Relaxed structures: K2Mn3S4

One point defect at a time was put into K2Mn3S4: K vacancy (site 2 of 2); K interstitial. The perfect cell has 36 atoms. Its lattice was held, and the atoms relaxed.

A neutral K vacancy (site 2 of 2) in K2Mn3S4 (P2/c), 36-atom cell, spin-polarized, not the ground state, relaxed in r2SCAN:
{"group": "C2", "cell": {"a": 14.576, "b": 11.997, "c": 10.683, "beta": 106.96}, "sites": [["K", "2b", 0, 0.6284, 0.5], ["K", "4c", 0.1183, 0.8936, 0.7417], ["K", "4c", 0.1227, 0.3402, 0.7182], ["K", "4c", 0.2446, 0.6204, 0.9848], ["Mn", "2a", 0, 0.2452, 0], ["Mn", "2a", 0, 0.7609, 0], ["Mn", "4c", 0.1019, 0.5009, 0.2076], ["Mn", "4c", 0.1132, 0.0005, 0.2294], ["Mn", "4c", 0.1375, 0.2505, 0.2845], ["Mn", "4c", 0.1388, 0.7497, 0.2774], ["Mn", "4c", 0.2499, 0.004, 0.5103], ["S", "4c", 0.0098, 0.1384, 0.814], ["S", "4c", 0.0141, 0.6487, 0.8175], ["S", "4c", 0.1013, 0.4002, 0.4099], ["S", "4c", 0.1105, 0.887, 0.4221], ["S", "4c", 0.1446, 0.354, 0.083], ["S", "4c", 0.1479, 0.864, 0.0856], ["S", "4c", 0.2388, 0.6111, 0.6761], ["S", "4c", 0.2452, 0.1062, 0.7031]]}

A neutral K vacancy (site 2 of 2) in K2Mn3S4 (P2/c), 36-atom cell, spin-polarized, not the ground state, relaxed in PBEsol:
{"group": "C2", "cell": {"a": 14.31, "b": 11.833, "c": 10.523, "beta": 106.61}, "sites": [["K", "2b", 0, 0.6288, 0.5], ["K", "4c", 0.1183, 0.8924, 0.7421], ["K", "4c", 0.1232, 0.3419, 0.7189], ["K", "4c", 0.245, 0.6196, 0.9851], ["Mn", "2a", 0, 0.2451, 0], ["Mn", "2a", 0, 0.7612, 0], ["Mn", "4c", 0.1022, 0.5009, 0.2076], ["Mn", "4c", 0.1135, 0.0004, 0.2301], ["Mn", "4c", 0.1376, 0.2505, 0.2836], ["Mn", "4c", 0.1384, 0.7496, 0.2767], ["Mn", "4c", 0.2499, 0.0042, 0.5105], ["S", "4c", 0.0099, 0.1387, 0.8134], ["S", "4c", 0.0145, 0.6486, 0.8176], ["S", "4c", 0.1012, 0.4005, 0.4098], ["S", "4c", 0.1103, 0.8871, 0.4224], ["S", "4c", 0.1451, 0.3538, 0.0826], ["S", "4c", 0.1484, 0.8639, 0.0852], ["S", "4c", 0.2381, 0.6109, 0.6762], ["S", "4c", 0.2448, 0.1061, 0.7035]]}

A neutral K vacancy (site 2 of 2) in K2Mn3S4 (P2/c), 36-atom cell, spin-polarized, not the ground state, relaxed in r2SCAN+rVV10:
{"group": "C2", "cell": {"a": 14.442, "b": 11.9, "c": 10.586, "beta": 106.97}, "sites": [["K", "2b", 0, 0.6303, 0.5], ["K", "4c", 0.1196, 0.8905, 0.7436], ["K", "4c", 0.1234, 0.3449, 0.7219], ["K", "4c", 0.2466, 0.6199, 0.987], ["Mn", "2a", 0, 0.2447, 0], ["Mn", "2a", 0, 0.7604, 0], ["Mn", "4c", 0.1018, 0.5008, 0.2066], ["Mn", "4c", 0.1123, 0.0002, 0.2286], ["Mn", "4c", 0.1378, 0.2502, 0.2856], ["Mn", "4c", 0.1393, 0.7494, 0.2785], ["Mn", "4c", 0.2495, 0.0041, 0.5102], ["S", "4c", 0.0117, 0.1382, 0.813], ["S", "4c", 0.0156, 0.648, 0.817], ["S", "4c", 0.1005, 0.4004, 0.4111], ["S", "4c", 0.1089, 0.8865, 0.4235], ["S", "4c", 0.1458, 0.3541, 0.0813], ["S", "4c", 0.1489, 0.8641, 0.0841], ["S", "4c", 0.2373, 0.611, 0.6771], ["S", "4c", 0.2434, 0.1066, 0.7034]]}

A neutral K interstitial in K2Mn3S4 (P2/c), 36-atom cell, spin-polarized, not the ground state, relaxed in r2SCAN:
37
Lattice="-7.2879 5.9984 -0.0109 -7.2879 -5.9984 -0.0109 3.1007 0 10.2236" pbc="T T T"
K -7.22 5.942 -0.01
K -7.238 0.138 0.118
Mn -3.699 -1.463 0.302
Mn -11.001 -1.479 0.482
S -5.372 -3.148 0.639
S -5.386 2.815 0.789
S -9.998 0.366 1.649
S -2.771 0.155 1.802
K -8.032 -3.396 2.388
Mn -4.559 -4.372 2.58
Mn -4.689 1.399 2.647
K -8.252 3.155 2.575
S -6.349 -5.809 3.37
S -6.652 0.223 3.496
K -9.392 -1.046 4.172
S -3.879 -3.059 4.518
S -3.927 2.7 4.534
Mn -5.472 4.524 4.849
Mn -5.602 -1.429 4.896
K -2.034 0.041 5.171
Mn -5.754 -4.488 5.437
Mn -5.884 1.556 5.478
S -7.477 -2.858 5.815
S -7.428 3.38 5.793
K -9.253 1.133 6.156
S -11.991 -0.145 6.822
S -5.009 -0.106 6.961
Mn 0.622 -1.321 7.694
Mn -6.797 -1.544 7.752
K -3.105 2.924 7.756
K -3.326 -2.517 7.945
S -1.295 -0.075 8.539
S -8.647 -0.286 8.674
S -5.971 3.263 9.542
S -5.985 -2.77 9.692
Mn -7.644 1.559 9.84
Mn -0.37 1.544 10.039

A neutral K interstitial in K2Mn3S4 (P2/c), 36-atom cell, spin-polarized, not the ground state, relaxed in PBEsol:
37
Lattice="-7.1549 5.9167 0.0077 -7.1549 -5.9167 0.0077 3.0182 0 10.0804" pbc="T T T"
K -7.092 0.116 0.144
Mn -3.624 -1.437 0.285
Mn -10.785 -1.463 0.512
S -5.281 -3.093 0.636
S -5.287 2.779 0.818
S -9.805 0.383 1.636
S -2.706 0.144 1.794
K -7.873 -3.347 2.393
K -8.1 3.119 2.545
Mn -4.455 -4.278 2.552
Mn -4.604 1.353 2.618
S -6.199 -5.736 3.325
S -6.544 0.216 3.477
K -9.27 -1.022 4.126
S -3.803 -2.989 4.474
S -3.859 2.628 4.498
Mn -5.374 4.453 4.803
Mn -5.542 -1.418 4.881
K -2.009 0.041 5.107
Mn -5.633 -4.419 5.344
Mn -5.8 1.545 5.414
S -7.314 3.37 5.718
S -7.372 -2.849 5.753
K -9.058 1.111 6.118
S -11.784 -0.14 6.751
S -4.979 -0.097 6.899
Mn 0.585 -1.277 7.594
Mn -6.721 -1.557 7.673
K -3.076 2.878 7.676
K -3.306 -2.483 7.834
S -1.312 -0.065 8.419
S -8.527 -0.305 8.6
S -5.89 3.214 9.404
S -5.895 -2.744 9.588
Mn -7.546 1.541 9.724
Mn -0.396 1.516 9.928
K -11.241 -0.034 10.086

A neutral K interstitial in K2Mn3S4 (P2/c), 36-atom cell, spin-polarized, not the ground state, relaxed in r2SCAN+rVV10:
37
Lattice="-7.221 5.9502 -0.0119 -7.221 -5.9502 -0.0119 3.0738 0 10.1298" pbc="T T T"
K -14.387 -0.026 -0.008
K -7.159 0.108 0.101
Mn -3.665 -1.452 0.295
Mn -10.905 -1.469 0.503
S -5.348 -3.114 0.618
S -5.362 2.792 0.789
S -9.881 0.377 1.629
S -2.732 0.14 1.805
K -7.975 -3.339 2.403
Mn -4.512 -4.322 2.544
K -8.178 3.144 2.541
Mn -4.658 1.367 2.622
S -6.298 -5.768 3.312
S -6.626 0.22 3.468
K -9.336 -1.025 4.147
S -3.819 -3.018 4.474
S -3.875 2.658 4.498
Mn -5.412 4.484 4.784
Mn -5.554 -1.416 4.854
K -2.015 0.04 5.122
Mn -5.696 -4.454 5.381
Mn -5.838 1.548 5.447
S -7.374 3.374 5.733
S -7.431 -2.852 5.762
K -9.135 1.111 6.083
S -11.844 -0.142 6.753
S -4.954 -0.099 6.923
Mn 0.63 -1.288 7.623
Mn -6.739 -1.546 7.691
K -3.073 2.886 7.692
K -3.277 -2.527 7.833
S -1.297 -0.06 8.439
S -8.591 -0.298 8.596
S -5.889 3.237 9.444
S -5.903 -2.756 9.617
Mn -7.567 1.548 9.722
Mn -0.364 1.532 9.95
